Relaxed structures from a DFT study of W on Ta's site in Ta3N5 (Cmcm)

They can include metastable forms and reference structures, such as a clean host or a free molecule. Learned potentials proposed many of the starting structures, and made any amorphous part.

A periodic cell (N50Ta29W, charge -2, net moment 1 μB), relaxed in HSE06:
80
Lattice="0 -10.2616 0 0 0 10.2984 -9.6807 -5.1308 0" pbc="T T T"
Ta -7.748 -11.633 0.604
Ta -3.867 -11.633 0.613
Ta -5.803 -6.507 0.615
Ta -1.924 -6.507 0.608
Ta -9.677 -6.469 0.653
N -5.806 -12.244 0.765
N -7.744 -7.1 0.768
N -3.877 -7.114 0.76
N 0 -7.084 0.754
N -1.942 -1.97 0.772
N -9.65 -14.883 1.197
N -7.737 -9.779 1.219
N -3.881 -9.781 1.218
N -5.808 -4.65 1.22
N -1.944 -4.65 1.215
N -7.735 -12.685 2.58
Ta -7.788 -8.245 2.583
Ta -3.892 -8.248 2.584
Ta -0.017 -8.226 2.608
N -5.811 -7.552 2.58
N -1.954 -7.556 2.568
Ta -5.816 -3.114 2.582
Ta -1.925 -3.114 2.592
N -0.007 -2.505 2.551
N -3.877 -2.42 2.583
N -0.057 -9.814 3.762
N -7.717 -9.775 3.932
N -3.876 -9.787 3.924
N -5.807 -4.656 3.926
N -1.984 -4.652 3.926
N -5.808 -12.255 4.394
N -7.753 -7.082 4.403
N -3.875 -7.122 4.393
N -0.002 -6.993 4.377
N -1.933 -1.972 4.41
Ta -7.748 -11.632 4.53
Ta -3.869 -11.637 4.531
Ta -5.812 -6.504 4.533
Ta -1.934 -6.495 4.538
Ta -9.674 -6.433 4.689
W -0.002 -8.949 5.536
Ta -7.742 -8.893 5.765
Ta -3.845 -8.894 5.778
Ta -5.827 -3.764 5.777
Ta -1.934 -3.759 5.771
N -7.783 -13.457 5.89
N -9.676 -8.385 5.908
N -5.794 -8.288 5.914
N -1.89 -8.343 5.901
N -3.878 -3.158 5.907
N -7.694 -10.75 6.369
N -3.874 -10.748 6.369
N -5.801 -5.615 6.373
N -1.96 -5.626 6.369
N -9.656 -5.559 6.508
N -5.81 -12.977 7.709
Ta -7.762 -12.284 7.699
Ta -3.865 -12.287 7.717
N -3.861 -7.853 7.714
N -7.725 -7.833 7.727
Ta -5.79 -7.155 7.717
Ta -1.879 -7.156 7.708
Ta -9.666 -7.105 7.667
N -1.941 -2.7 7.711
N -9.671 -12.895 7.772
N -7.742 -10.741 9.076
N -3.872 -10.745 9.076
N -5.793 -5.614 9.079
N -1.934 -5.612 9.074
N -0.021 -0.497 9.116
N -7.731 -13.419 9.537
N -9.679 -8.298 9.541
N -5.803 -8.278 9.537
N -1.937 -8.29 9.54
N -3.87 -3.148 9.531
Ta -9.679 -14.037 9.648
Ta -7.766 -8.881 9.677
Ta -3.872 -8.887 9.679
Ta -5.811 -3.761 9.686
Ta -1.919 -3.756 9.681

A periodic cell (N50Ta29W, net moment 1 μB), relaxed in HSE06:
80
Lattice="0 -10.2616 0 0 0 10.2984 -9.6807 -5.1308 0" pbc="T T T"
Ta -7.736 -11.638 0.615
Ta -3.868 -11.633 0.609
Ta -9.678 -6.497 0.617
Ta -5.805 -6.499 0.612
Ta -1.936 -6.505 0.617
N -5.805 -12.238 0.763
N -7.749 -7.112 0.761
N -3.875 -7.106 0.759
N 0.001 -7.114 0.764
N -1.934 -1.98 0.764
N -7.745 -9.781 1.215
N -3.867 -9.781 1.212
N -0.002 -9.783 1.225
N -5.816 -4.65 1.215
N -1.94 -4.649 1.215
N -7.746 -12.692 2.566
Ta -7.742 -8.25 2.574
Ta -3.881 -8.252 2.574
Ta -0.013 -8.245 2.572
N -5.809 -7.575 2.566
N -1.937 -7.561 2.564
Ta -5.825 -3.118 2.58
Ta -1.96 -3.117 2.577
N -3.876 -2.443 2.572
N -0.002 -2.407 2.593
N -7.748 -9.777 3.93
N -3.875 -9.781 3.926
N -5.817 -4.654 3.929
N -1.939 -4.649 3.93
N -0.008 -9.766 3.962
N -5.814 -12.243 4.382
N -7.738 -7.106 4.381
N -3.867 -7.111 4.378
N 0.001 -7.107 4.372
N -1.944 -1.979 4.383
Ta -7.757 -11.636 4.53
Ta -3.873 -11.631 4.534
Ta -9.671 -6.508 4.497
Ta -5.796 -6.501 4.54
Ta -1.918 -6.504 4.532
Ta -7.739 -8.88 5.762
Ta -3.846 -8.882 5.761
W -0.005 -8.945 5.787
Ta -5.84 -3.753 5.766
Ta -1.945 -3.748 5.763
N -7.763 -13.43 5.906
N -5.804 -8.291 5.92
N -1.912 -8.3 5.908
N -9.678 -8.237 5.91
N -3.871 -3.156 5.912
N -7.754 -10.743 6.362
N -3.862 -10.741 6.362
N -9.669 -5.554 6.388
N -5.801 -5.612 6.364
N -1.921 -5.613 6.362
N -9.676 -12.972 7.72
N -5.812 -12.951 7.718
Ta -7.743 -12.272 7.715
Ta -3.867 -12.273 7.713
N -7.74 -7.825 7.723
N -3.86 -7.819 7.72
Ta -9.669 -7.157 7.746
Ta -5.791 -7.145 7.719
Ta -1.913 -7.141 7.718
N -1.934 -2.693 7.72
N -7.739 -10.741 9.078
N -3.868 -10.742 9.077
N -9.676 -5.614 9.078
N -5.808 -5.611 9.077
N -1.932 -5.611 9.077
N -7.744 -13.411 9.537
N -5.803 -8.286 9.529
N -1.93 -8.28 9.537
N -3.874 -3.155 9.528
N 0 -3.152 9.521
Ta -7.738 -8.89 9.68
Ta -3.868 -8.889 9.678
Ta -0.001 -8.887 9.682
Ta -5.815 -3.76 9.681
Ta -1.947 -3.761 9.681

A periodic cell (N50Ta29W, charge -3), relaxed in HSE06:
80
Lattice="0 -10.2616 0 0 0 10.2984 -9.6807 -5.1308 0" pbc="T T T"
Ta -3.855 -11.641 0.619
Ta -9.678 -6.489 0.644
Ta -5.815 -6.518 0.627
N -9.677 -12.197 0.739
Ta -7.748 -11.647 0.651
Ta -1.913 -6.52 0.653
N -5.789 -12.253 0.754
N -7.751 -7.114 0.765
N -3.889 -7.122 0.751
N -1.933 -1.981 0.766
N -9.676 -14.899 1.177
N -7.751 -9.789 1.224
N -3.896 -9.79 1.217
N -5.791 -4.661 1.217
N -1.938 -4.657 1.221
N -7.704 -12.729 2.543
N -1.975 -7.602 2.537
Ta -7.77 -8.287 2.605
Ta -3.896 -8.252 2.571
N -5.825 -7.557 2.564
Ta -1.926 -3.156 2.608
Ta -5.802 -3.125 2.578
N -0.003 -2.528 2.55
N -3.859 -2.413 2.569
Ta -0.009 -8.256 2.674
N -0.019 -9.881 3.747
N -3.861 -9.788 3.931
N -5.816 -4.66 3.932
N -7.652 -9.785 3.956
N -2.036 -4.657 3.953
N -9.679 -11.871 4.168
N -5.78 -12.271 4.375
N -7.753 -7.092 4.397
N -3.9 -7.127 4.368
N -1.93 -1.968 4.398
Ta -3.865 -11.64 4.527
Ta -5.811 -6.505 4.544
Ta -7.775 -11.727 4.622
Ta -1.905 -6.605 4.625
Ta -9.674 -6.458 4.661
W -0.003 -8.757 5.382
Ta -7.747 -8.908 5.731
Ta -1.938 -3.778 5.726
Ta -3.865 -8.885 5.768
Ta -5.819 -3.749 5.775
N -7.768 -13.457 5.933
N -9.677 -8.325 5.913
N -5.806 -8.293 5.932
N -1.917 -8.326 5.94
N -3.868 -3.164 5.928
N -7.776 -10.752 6.391
N -3.888 -10.744 6.363
N -9.672 -5.558 6.383
N -5.791 -5.614 6.368
N -1.896 -5.621 6.389
N -5.801 -12.969 7.721
Ta -7.765 -12.278 7.744
Ta -3.852 -12.274 7.721
N -7.744 -7.799 7.736
N -3.878 -7.843 7.728
Ta -9.675 -7.06 7.684
Ta -5.809 -7.146 7.732
Ta -1.886 -7.148 7.742
N -1.929 -2.656 7.73
N -9.676 -12.848 7.801
N -7.712 -10.745 9.089
N -3.861 -10.741 9.077
N -9.678 -5.611 9.093
N -5.807 -5.611 9.08
N -1.956 -5.616 9.088
N -5.818 -8.286 9.537
N -3.86 -3.156 9.529
N 0 -3.161 9.533
N -7.728 -13.426 9.551
N -1.944 -8.294 9.552
Ta -7.772 -8.893 9.677
Ta -3.884 -8.885 9.677
Ta -0.001 -8.889 9.68
Ta -5.801 -3.759 9.685
Ta -1.921 -3.768 9.679

A periodic cell (N50Ta29W, charge -1), relaxed in HSE06:
80
Lattice="0 -10.2616 0 0 0 10.2984 -9.6807 -5.1308 0" pbc="T T T"
Ta -7.754 -11.628 0.599
Ta -3.885 -11.638 0.611
Ta -5.818 -6.51 0.615
Ta -1.944 -6.507 0.607
Ta -0.017 -1.349 0.648
N -0.01 -7.093 0.749
N -5.818 -12.248 0.754
N -7.759 -7.102 0.771
N -3.886 -7.114 0.762
N -1.955 -1.983 0.764
N -7.75 -9.78 1.217
N -3.884 -9.786 1.213
N -0.036 -9.762 1.213
N -5.824 -4.653 1.213
N -1.957 -4.65 1.213
Ta -9.679 -13.352 2.571
N -7.744 -12.672 2.566
Ta -3.9 -8.251 2.575
Ta -7.798 -8.238 2.589
N -5.821 -7.56 2.579
N -1.957 -7.559 2.566
Ta -5.828 -3.12 2.572
Ta -1.939 -3.115 2.576
N -0.024 -2.481 2.564
N -3.889 -2.429 2.582
N -9.515 -14.905 3.816
N -7.747 -9.789 3.925
N -3.894 -9.796 3.921
N -5.823 -4.66 3.922
N -1.961 -4.649 3.926
N -5.825 -12.265 4.395
N -7.763 -7.104 4.399
N -3.876 -7.13 4.394
N -0.008 -7.065 4.387
N -1.945 -1.96 4.414
Ta -7.762 -11.64 4.538
Ta -3.896 -11.647 4.538
Ta -5.829 -6.511 4.527
Ta -1.939 -6.492 4.499
Ta -0.042 -1.301 4.664
W -0.059 -8.981 5.603
Ta -7.758 -8.901 5.75
Ta -3.887 -8.906 5.758
Ta -5.84 -3.775 5.766
Ta -1.937 -3.768 5.782
N -7.802 -13.454 5.895
N -1.884 -8.384 5.879
N -5.805 -8.298 5.907
N -3.884 -3.168 5.912
N 0 -3.231 5.913
N -1.955 -5.646 6.346
N -7.713 -10.755 6.367
N -3.902 -10.754 6.367
N -5.819 -5.626 6.365
N -9.507 -5.581 6.495
N -5.825 -12.984 7.702
Ta -7.769 -12.294 7.702
Ta -3.874 -12.296 7.716
N -3.857 -7.854 7.697
N -7.731 -7.836 7.72
Ta -5.789 -7.159 7.718
Ta -9.639 -7.126 7.696
Ta -1.891 -7.144 7.721
N -1.941 -2.699 7.711
N -0.009 -7.79 7.762
N -3.884 -10.75 9.074
N -7.755 -10.744 9.071
N -5.798 -5.621 9.075
N -1.931 -5.614 9.067
N -0.053 -0.498 9.113
N -7.75 -13.428 9.531
N -5.81 -8.283 9.532
N -1.951 -8.285 9.538
N -3.881 -3.156 9.523
N -0.003 -3.165 9.54
Ta -7.768 -8.893 9.685
Ta -3.884 -8.897 9.674
Ta -0.019 -8.906 9.654
Ta -5.825 -3.766 9.676
Ta -1.933 -3.754 9.676

A periodic cell (N50Ta29W, charge +1), relaxed in DD-RSH-CAM:
80
Lattice="0 -10.2616 0 0 0 10.2984 -9.6807 -5.1308 0" pbc="T T T"
Ta -7.729 -11.633 0.614
Ta -3.869 -11.632 0.611
Ta -9.677 -6.495 0.627
Ta -5.804 -6.5 0.61
Ta -1.947 -6.5 0.614
N -5.806 -12.243 0.764
N -7.747 -7.112 0.768
N -3.876 -7.111 0.763
N -0.001 -7.103 0.765
N -1.933 -1.982 0.768
N -7.735 -9.779 1.216
N -3.863 -9.783 1.211
N -0.002 -9.777 1.234
N -5.822 -4.651 1.212
N -1.953 -4.647 1.216
Ta -0.009 -8.213 2.537
N -7.747 -12.696 2.566
Ta -7.733 -8.252 2.571
Ta -3.877 -8.259 2.574
N -5.805 -7.576 2.577
N -1.939 -7.562 2.566
Ta -5.826 -3.128 2.574
Ta -1.969 -3.121 2.572
N -3.881 -2.446 2.578
N -0.002 -2.4 2.602
N -7.752 -9.775 3.933
N -3.871 -9.79 3.93
N -5.809 -4.66 3.93
N -1.923 -4.644 3.933
N -9.676 -14.885 3.988
N -5.828 -12.254 4.394
N -7.742 -7.109 4.388
N -3.857 -7.124 4.394
N -0.001 -7.107 4.363
N -1.943 -1.974 4.387
Ta -7.762 -11.623 4.526
Ta -3.89 -11.639 4.533
Ta -5.789 -6.509 4.53
Ta -1.916 -6.492 4.523
Ta 0.001 -1.422 4.491
W -0.004 -8.969 5.732
Ta -7.738 -8.882 5.77
Ta -3.86 -8.9 5.767
Ta -5.825 -3.768 5.764
Ta -1.944 -3.752 5.773
N -7.806 -13.458 5.909
N -5.799 -8.3 5.916
N -1.866 -8.329 5.902
N -9.678 -8.21 5.911
N -3.875 -3.168 5.916
N -7.77 -10.745 6.358
N -3.876 -10.749 6.363
N -5.809 -5.619 6.361
N -1.915 -5.615 6.357
N -0.003 -0.393 6.409
N -9.677 -12.971 7.718
N -5.825 -12.957 7.703
Ta -7.75 -12.268 7.724
Ta -3.871 -12.278 7.722
N -7.74 -7.819 7.722
N -3.847 -7.827 7.7
Ta -5.782 -7.146 7.72
Ta -1.901 -7.134 7.725
N -1.933 -2.69 7.721
Ta -9.665 -7.156 7.774
N -7.743 -10.739 9.078
N -3.866 -10.745 9.078
N -9.675 -5.61 9.085
N -5.803 -5.615 9.076
N -1.924 -5.609 9.076
N -7.747 -13.407 9.533
N -9.678 -8.28 9.527
N -5.798 -8.286 9.523
N -1.929 -8.276 9.534
N -3.878 -3.156 9.524
Ta -7.733 -8.888 9.681
Ta -3.865 -8.892 9.677
Ta -0.001 -8.882 9.678
Ta -5.817 -3.763 9.676
Ta -1.95 -3.758 9.681

A periodic cell (N50Ta29W, charge -1, net moment 2 μB), relaxed in DD-RSH-CAM:
80
Lattice="0 -10.2616 0 0 0 10.2984 -9.6807 -5.1308 0" pbc="T T T"
Ta -7.745 -11.638 0.603
Ta -3.875 -11.639 0.612
Ta -5.813 -6.51 0.614
Ta -1.943 -6.51 0.61
Ta -0.006 -1.363 0.629
N -5.813 -12.246 0.765
N -7.757 -7.112 0.763
N -3.885 -7.115 0.758
N -0.007 -7.103 0.756
N -1.946 -1.983 0.766
N -7.752 -9.786 1.216
N -3.884 -9.788 1.213
N -0.003 -9.778 1.216
N -5.818 -4.657 1.216
N -1.947 -4.656 1.215
N -7.75 -12.703 2.571
Ta -7.778 -8.258 2.576
Ta -3.901 -8.258 2.576
Ta -0.023 -8.233 2.557
N -5.822 -7.573 2.567
N -1.954 -7.572 2.561
Ta -5.825 -3.126 2.579
Ta -1.949 -3.128 2.583
N -0.014 -2.466 2.571
N -3.883 -2.44 2.574
N -7.741 -9.787 3.928
N -3.88 -9.79 3.924
N -0.025 -9.794 3.883
N -5.825 -4.663 3.93
N -1.969 -4.661 3.93
N -0.008 -7.057 4.346
N -5.817 -12.254 4.382
N -7.755 -7.11 4.388
N -3.88 -7.122 4.378
N -1.945 -1.985 4.391
Ta -7.758 -11.643 4.528
Ta -3.877 -11.641 4.528
Ta -5.812 -6.512 4.531
Ta -1.935 -6.512 4.532
Ta -9.68 -6.489 4.596
W -0.016 -8.915 5.656
Ta -7.743 -8.899 5.761
Ta -3.854 -8.891 5.771
Ta -5.842 -3.761 5.776
Ta -1.951 -3.763 5.768
N -7.777 -13.437 5.907
N -5.806 -8.297 5.92
N -1.915 -8.317 5.916
N -3.882 -3.162 5.909
N -0.002 -3.199 5.91
N -7.733 -10.755 6.365
N -3.871 -10.749 6.362
N -9.659 -5.607 6.406
N -5.815 -5.619 6.363
N -1.944 -5.625 6.362
N -5.814 -12.967 7.716
Ta -7.758 -12.282 7.707
Ta -3.872 -12.282 7.714
N -7.741 -7.836 7.722
N -3.87 -7.839 7.72
Ta -5.797 -7.154 7.716
Ta -9.673 -7.136 7.699
Ta -1.902 -7.149 7.715
N -1.942 -2.702 7.714
N 0 -7.795 7.769
N -7.747 -10.745 9.077
N -3.875 -10.747 9.076
N -5.807 -5.618 9.076
N -1.942 -5.615 9.075
N -0.011 -0.49 9.088
N -7.741 -13.421 9.54
N -5.814 -8.285 9.531
N -1.943 -8.29 9.54
N -3.876 -3.156 9.528
N -0.006 -3.159 9.53
Ta -7.762 -8.889 9.677
Ta -3.881 -8.892 9.674
Ta -0.006 -8.901 9.652
Ta -5.817 -3.767 9.68
Ta -1.94 -3.763 9.679

A periodic cell (N50Ta29W, charge -2, net moment 1 μB), relaxed in DD-RSH-CAM:
80
Lattice="0 -10.2616 0 0 0 10.2984 -9.6807 -5.1308 0" pbc="T T T"
Ta -7.747 -11.633 0.605
Ta -3.866 -11.633 0.614
Ta -5.803 -6.507 0.616
Ta -1.923 -6.508 0.609
Ta -9.677 -6.469 0.653
N -5.806 -12.245 0.767
N -7.744 -7.101 0.769
N -3.877 -7.115 0.762
N 0 -7.085 0.756
N -1.942 -1.971 0.772
N -9.65 -14.884 1.199
N -7.738 -9.78 1.218
N -3.881 -9.782 1.218
N -5.808 -4.651 1.22
N -1.944 -4.651 1.213
N -0.007 -2.508 2.549
N -7.735 -12.687 2.58
Ta -7.788 -8.248 2.583
Ta -3.893 -8.25 2.584
Ta -0.018 -8.228 2.608
N -5.811 -7.554 2.579
N -1.953 -7.559 2.568
Ta -5.816 -3.116 2.582
Ta -1.925 -3.118 2.591
N -3.877 -2.421 2.583
N -0.056 -9.816 3.768
N -7.718 -9.776 3.932
N -3.875 -9.788 3.924
N -5.808 -4.657 3.927
N -1.983 -4.653 3.926
N -5.809 -12.256 4.394
N -7.754 -7.083 4.401
N -3.874 -7.123 4.392
N -0.002 -6.994 4.375
N -1.933 -1.974 4.408
Ta -7.748 -11.631 4.529
Ta -3.87 -11.637 4.53
Ta -5.811 -6.504 4.532
Ta -1.933 -6.495 4.536
Ta -9.674 -6.438 4.685
W -0.002 -8.946 5.539
Ta -7.742 -8.893 5.766
Ta -3.845 -8.894 5.779
Ta -5.827 -3.764 5.778
Ta -1.935 -3.76 5.772
N -7.785 -13.456 5.891
N -9.676 -8.385 5.91
N -5.794 -8.288 5.916
N -1.888 -8.343 5.902
N -3.878 -3.158 5.907
N -7.695 -10.75 6.369
N -3.873 -10.747 6.368
N -5.802 -5.615 6.372
N -1.959 -5.626 6.368
N -9.656 -5.556 6.503
N -5.811 -12.975 7.709
Ta -7.762 -12.281 7.7
Ta -3.865 -12.285 7.717
N -3.861 -7.852 7.714
N -7.726 -7.831 7.727
Ta -5.789 -7.153 7.717
Ta -1.878 -7.152 7.709
Ta -9.666 -7.102 7.667
N -1.941 -2.698 7.71
N -9.67 -12.891 7.776
N -7.742 -10.74 9.078
N -3.872 -10.744 9.076
N -5.793 -5.613 9.079
N -1.934 -5.611 9.075
N -0.021 -0.496 9.114
N -7.731 -13.418 9.537
N -9.679 -8.297 9.539
N -5.803 -8.277 9.535
N -1.937 -8.289 9.539
N -3.87 -3.147 9.53
Ta -9.679 -14.037 9.648
Ta -7.767 -8.88 9.676
Ta -3.873 -8.887 9.678
Ta -5.811 -3.761 9.685
Ta -1.92 -3.756 9.68

A periodic cell (N50Ta29W, net moment 1 μB), relaxed in DD-RSH-CAM:
80
Lattice="0 -10.2616 0 0 0 10.2984 -9.6807 -5.1308 0" pbc="T T T"
Ta -7.735 -11.638 0.616
Ta -3.868 -11.633 0.61
Ta -9.678 -6.498 0.618
Ta -5.805 -6.5 0.613
Ta -1.936 -6.506 0.618
N -5.805 -12.239 0.764
N -7.749 -7.113 0.762
N -3.875 -7.107 0.76
N 0.001 -7.115 0.765
N -1.934 -1.981 0.765
N -7.745 -9.781 1.214
N -3.867 -9.782 1.212
N -0.002 -9.784 1.225
N -5.816 -4.651 1.215
N -1.94 -4.65 1.215
N -7.747 -12.694 2.566
Ta -7.743 -8.253 2.574
Ta -3.882 -8.254 2.574
Ta -0.014 -8.247 2.571
N -5.809 -7.578 2.566
N -1.937 -7.563 2.564
Ta -5.825 -3.121 2.58
Ta -1.961 -3.12 2.577
N -3.876 -2.445 2.571
N -0.002 -2.409 2.593
N -7.748 -9.778 3.93
N -3.874 -9.783 3.926
N -5.817 -4.655 3.929
N -1.938 -4.649 3.931
N -0.008 -9.766 3.964
N -9.68 -12.239 4.37
N -5.814 -12.244 4.381
N -7.739 -7.107 4.38
N -3.866 -7.113 4.377
N -1.944 -1.98 4.382
Ta -7.757 -11.636 4.529
Ta -3.873 -11.632 4.533
Ta -9.67 -6.508 4.495
Ta -5.795 -6.501 4.539
Ta -1.918 -6.504 4.53
Ta -7.739 -8.88 5.763
Ta -3.846 -8.882 5.763
W -0.006 -8.946 5.786
Ta -5.84 -3.754 5.767
Ta -1.945 -3.748 5.765
N -7.765 -13.43 5.907
N -5.804 -8.291 5.922
N -1.91 -8.299 5.91
N -9.678 -8.235 5.912
N -3.872 -3.155 5.914
N -7.754 -10.742 6.361
N -3.862 -10.74 6.362
N -9.668 -5.551 6.388
N -5.801 -5.611 6.363
N -1.921 -5.612 6.362
N -9.676 -12.971 7.719
N -5.812 -12.949 7.718
Ta -7.743 -12.269 7.715
Ta -3.867 -12.27 7.713
N -7.74 -7.822 7.723
N -3.86 -7.817 7.72
Ta -9.668 -7.154 7.747
Ta -5.79 -7.143 7.719
Ta -1.912 -7.138 7.718
N -1.934 -2.69 7.72
N -7.739 -10.74 9.078
N -3.868 -10.741 9.078
N -9.676 -5.613 9.079
N -5.808 -5.611 9.078
N -1.931 -5.61 9.078
N -7.744 -13.41 9.536
N -5.803 -8.285 9.527
N -1.929 -8.279 9.536
N -3.874 -3.154 9.527
N 0 -3.151 9.519
Ta -7.739 -8.889 9.679
Ta -3.868 -8.889 9.677
Ta -0.001 -8.886 9.681
Ta -5.815 -3.759 9.68
Ta -1.948 -3.76 9.68

A periodic cell (N50Ta29W, charge -3), relaxed in DD-RSH-CAM:
80
Lattice="0 -10.2616 0 0 0 10.2984 -9.6807 -5.1308 0" pbc="T T T"
Ta -7.749 -11.628 0.607
Ta -3.863 -11.635 0.61
Ta -5.8 -6.513 0.612
Ta -1.919 -6.505 0.618
Ta -9.677 -6.473 0.653
N -9.678 -12.208 0.753
N -5.803 -12.244 0.766
N -7.743 -7.099 0.771
N -3.878 -7.118 0.758
N -1.944 -1.972 0.773
N -9.656 -14.886 1.186
N -7.728 -9.778 1.221
N -3.879 -9.785 1.219
N -5.814 -4.654 1.222
N -1.944 -4.65 1.216
N -0.006 -2.525 2.541
N -7.724 -12.678 2.572
Ta -3.889 -8.251 2.591
Ta -7.785 -8.249 2.585
Ta -0.015 -8.233 2.624
N -5.805 -7.548 2.578
N -1.96 -7.55 2.551
Ta -5.816 -3.115 2.584
Ta -1.923 -3.12 2.602
N -3.876 -2.42 2.581
N -0.036 -9.831 3.734
N -7.712 -9.781 3.93
N -3.876 -9.789 3.924
N -5.806 -4.656 3.927
N -1.99 -4.657 3.928
N -5.806 -12.261 4.398
N -7.752 -7.08 4.395
N -3.874 -7.128 4.395
N -0.002 -6.959 4.355
N -1.93 -1.967 4.404
Ta -7.748 -11.639 4.545
Ta -3.866 -11.637 4.525
Ta -5.815 -6.502 4.526
Ta -1.934 -6.504 4.556
Ta -9.669 -6.428 4.706
W -0.006 -8.938 5.478
Ta -7.741 -8.895 5.755
Ta -3.84 -8.895 5.794
Ta -5.833 -3.766 5.793
Ta -1.939 -3.758 5.769
N -7.792 -13.462 5.897
N -9.674 -8.385 5.913
N -5.799 -8.28 5.915
N -1.889 -8.345 5.91
N -3.877 -3.157 5.902
N -7.689 -10.746 6.377
N -3.874 -10.75 6.369
N -5.804 -5.614 6.377
N -1.956 -5.619 6.376
N -9.664 -5.546 6.504
N -5.809 -12.973 7.711
Ta -7.762 -12.288 7.69
Ta -3.865 -12.289 7.72
N -3.872 -7.865 7.715
N -7.724 -7.843 7.74
Ta -5.797 -7.156 7.718
Ta -1.88 -7.159 7.703
Ta -9.669 -7.087 7.656
N -1.946 -2.703 7.715
N -9.673 -12.875 7.783
N -7.744 -10.742 9.077
N -3.865 -10.743 9.076
N -5.795 -5.61 9.082
N -1.947 -5.615 9.075
N -0.015 -0.491 9.118
N -7.727 -13.419 9.541
N -5.807 -8.277 9.54
N -1.943 -8.291 9.541
N -0.001 -3.173 9.545
N -3.869 -3.149 9.531
Ta 0 -8.898 9.641
Ta -7.773 -8.887 9.668
Ta -3.877 -8.884 9.686
Ta -5.813 -3.759 9.695
Ta -1.916 -3.766 9.679

A periodic cell (N50Ta29W, charge -1), relaxed in DD-RSH-CAM:
80
Lattice="0 -10.2616 0 0 0 10.2984 -9.6807 -5.1308 0" pbc="T T T"
Ta -7.754 -11.628 0.601
Ta -3.885 -11.638 0.612
Ta -5.817 -6.51 0.616
Ta -1.944 -6.508 0.608
Ta -0.016 -1.348 0.649
N -5.818 -12.249 0.756
N -7.759 -7.102 0.772
N -3.886 -7.115 0.764
N -0.01 -7.094 0.752
N -1.955 -1.984 0.765
N -7.75 -9.781 1.216
N -3.883 -9.786 1.213
N -0.035 -9.763 1.214
N -5.824 -4.654 1.213
N -1.957 -4.651 1.212
N -7.745 -12.675 2.567
Ta -3.9 -8.254 2.575
Ta -7.798 -8.241 2.588
Ta 0.001 -8.225 2.572
N -5.821 -7.562 2.579
N -1.957 -7.561 2.566
Ta -5.829 -3.122 2.572
Ta -1.94 -3.119 2.575
N -0.024 -2.485 2.562
N -3.889 -2.431 2.582
N -9.52 -14.908 3.82
N -7.747 -9.789 3.925
N -3.894 -9.797 3.921
N -5.824 -4.661 3.922
N -1.96 -4.65 3.926
N -5.826 -12.266 4.394
N -7.764 -7.106 4.397
N -3.875 -7.131 4.393
N -0.008 -7.064 4.385
N -1.945 -1.962 4.412
Ta -7.762 -11.639 4.537
Ta -3.897 -11.647 4.537
Ta -5.828 -6.511 4.526
Ta -1.938 -6.492 4.497
Ta -0.042 -1.306 4.662
W -0.06 -8.979 5.603
Ta -7.758 -8.902 5.751
Ta -3.886 -8.906 5.758
Ta -5.84 -3.775 5.767
Ta -1.937 -3.768 5.783
N -7.803 -13.452 5.897
N -1.882 -8.383 5.88
N -5.804 -8.298 5.908
N -3.883 -3.167 5.913
N 0 -3.231 5.915
N -1.955 -5.646 6.345
N -7.714 -10.754 6.367
N -3.902 -10.753 6.367
N -5.82 -5.625 6.365
N -9.512 -5.576 6.491
N -5.825 -12.982 7.702
Ta -7.769 -12.291 7.703
Ta -3.874 -12.293 7.716
N -3.856 -7.852 7.697
N -7.731 -7.834 7.72
Ta -5.788 -7.156 7.718
Ta -9.639 -7.122 7.694
Ta -1.89 -7.141 7.722
N -1.941 -2.697 7.71
N -0.008 -7.786 7.765
N -7.755 -10.743 9.072
N -3.884 -10.75 9.074
N -5.798 -5.62 9.075
N -1.93 -5.612 9.068
N -0.052 -0.497 9.113
N -7.75 -13.427 9.53
N -5.81 -8.282 9.53
N -1.951 -8.284 9.537
N -3.88 -3.155 9.521
N -0.003 -3.164 9.538
Ta -7.769 -8.892 9.683
Ta -3.884 -8.897 9.673
Ta -0.02 -8.906 9.653
Ta -5.825 -3.766 9.675
Ta -1.934 -3.754 9.675

A periodic cell (N50Ta29W, charge -3), relaxed in DD-RSH-CAM:
80
Lattice="0 -10.2616 0 0 0 10.2984 -9.6807 -5.1308 0" pbc="T T T"
Ta -3.854 -11.643 0.622
Ta -9.677 -6.49 0.645
Ta -5.815 -6.515 0.628
N -9.678 -12.198 0.738
Ta -7.748 -11.652 0.653
Ta -1.913 -6.525 0.654
N -5.788 -12.256 0.757
N -7.751 -7.111 0.762
N -3.891 -7.124 0.753
N -1.933 -1.979 0.763
N -9.675 -14.899 1.177
N -7.75 -9.792 1.221
N -3.897 -9.791 1.217
N -5.791 -4.66 1.219
N -1.94 -4.66 1.217
N -7.706 -12.729 2.546
N -1.975 -7.603 2.539
N -0.004 -2.525 2.547
Ta -7.773 -8.288 2.602
Ta -3.897 -8.254 2.572
N -5.825 -7.559 2.563
Ta -1.926 -3.156 2.604
Ta -5.804 -3.127 2.581
N -3.861 -2.414 2.57
Ta -0.01 -8.255 2.669
N -0.021 -9.872 3.752
N -3.86 -9.788 3.931
N -5.817 -4.662 3.935
N -2.034 -4.652 3.947
N -7.655 -9.78 3.951
N -9.679 -11.874 4.166
N -5.784 -12.269 4.378
N -7.751 -7.093 4.395
N -3.896 -7.127 4.37
N -1.933 -1.971 4.396
Ta -3.866 -11.637 4.528
Ta -5.81 -6.506 4.545
Ta -7.777 -11.719 4.621
Ta -1.902 -6.596 4.622
Ta -9.674 -6.459 4.663
W -0.002 -8.764 5.387
Ta -7.748 -8.911 5.73
Ta -1.937 -3.784 5.724
Ta -3.866 -8.886 5.769
Ta -5.817 -3.747 5.777
N -7.774 -13.453 5.93
N -9.677 -8.331 5.912
N -5.806 -8.294 5.933
N -1.91 -8.323 5.937
N -3.866 -3.163 5.928
N -7.773 -10.754 6.394
N -3.886 -10.743 6.366
N -9.672 -5.557 6.384
N -5.792 -5.611 6.368
N -1.899 -5.625 6.391
N -5.803 -12.968 7.723
Ta -7.766 -12.274 7.748
Ta -3.85 -12.275 7.723
N -7.742 -7.801 7.736
N -3.875 -7.843 7.728
Ta -9.673 -7.063 7.68
Ta -5.808 -7.146 7.73
Ta -1.883 -7.144 7.746
N -1.929 -2.657 7.729
N -9.675 -12.849 7.801
N -7.71 -10.743 9.093
N -3.863 -10.741 9.078
N -9.679 -5.612 9.09
N -5.806 -5.613 9.079
N -1.957 -5.613 9.092
N -5.815 -8.285 9.536
N -3.863 -3.156 9.529
N -0.001 -3.162 9.532
N -7.729 -13.427 9.551
N -1.943 -8.296 9.551
Ta -7.771 -8.889 9.677
Ta -3.883 -8.886 9.677
Ta -0.001 -8.892 9.676
Ta -5.803 -3.762 9.684
Ta -1.923 -3.763 9.678
